MnCoPt6 (P4mm)

The starting structure is that of FePt3 (Pm-3m), with Fe replaced by equal parts of Mn and Co in one ordered arrangement.

Method
Structure relaxed by PBEsol in a DFT program. Relaxed separately: the machine-learned potential PET-OMat-S.

Computing times, on virtual CPUs of a shared Intel Xeon (Granite Rapids) server
Method | k-points | One run
PBEsol | 8×8×2 | 2 min on 12 CPUs
PET-OMat-S | n/a | under 1 s on 1 CPU
One run is the wall time to compute the 16-atom cell from scratch, at fixed geometry with those k-points, plus any analysis of its bands, orbitals and charges, which differs between methods.

The relaxed crystal lies within 0.1 Å of the higher symmetry P4/mmm. In a test of crystals so near a higher symmetry, about one in twenty had stopped over 1 meV per atom short of its minimum. The density of states is a broadened average over interpolated bands, and can be 20% or more from the value at the Fermi level itself. The formation energy's elemental references include antiferromagnetic fcc Mn. Bulk MnCoPt6 was computed with one antiparallel order, which can lower its symmetry. At its relaxed geometry under PBEsol, the parallel order ends about 25 meV per magnetic atom higher, and no other order was tried. The k-mesh alone can make changes of about 3% in the density of states, so its trend here is hardly resolved.

Structure
The crystal is tetragonal (P4mm). Its 16-atom cell in POSCAR format:
MnCoPt6
1.0
3.8509 0 0
0 0 -3.8509
0 15.4275 0
Mn Co Pt
2 2 12
Direct
0 0 0.2512
0 0 0.7512
0 0 0.9983
0 0 0.4983
0.5 0.5 0.0003
0.5 0 0.1237
0 0.5 0.1237
0.5 0.5 0.25
0.5 0 0.3765
0 0.5 0.3765
0.5 0.5 0.5003
0.5 0 0.6237
0 0.5 0.6237
0.5 0.5 0.75
0.5 0 0.8765
0 0.5 0.8765

Properties
Method | Formation energy (eV/atom) | Volume per atom (Å³) | Bulk modulus (GPa) | Density of states within 0.4 eV of E_F (states/eV per atom)
PBEsol | −0.173 | 14.30 | n/a | 1.12
PET-OMat-S | −0.212 | 14.90 | 202 | n/a

It has no band gap in PBEsol, and the states at the Fermi level are mainly Pt d and Co d.

Stability
At 0 K, PET-OMat-S finds no imaginary vibration in a supercell of 64 atoms.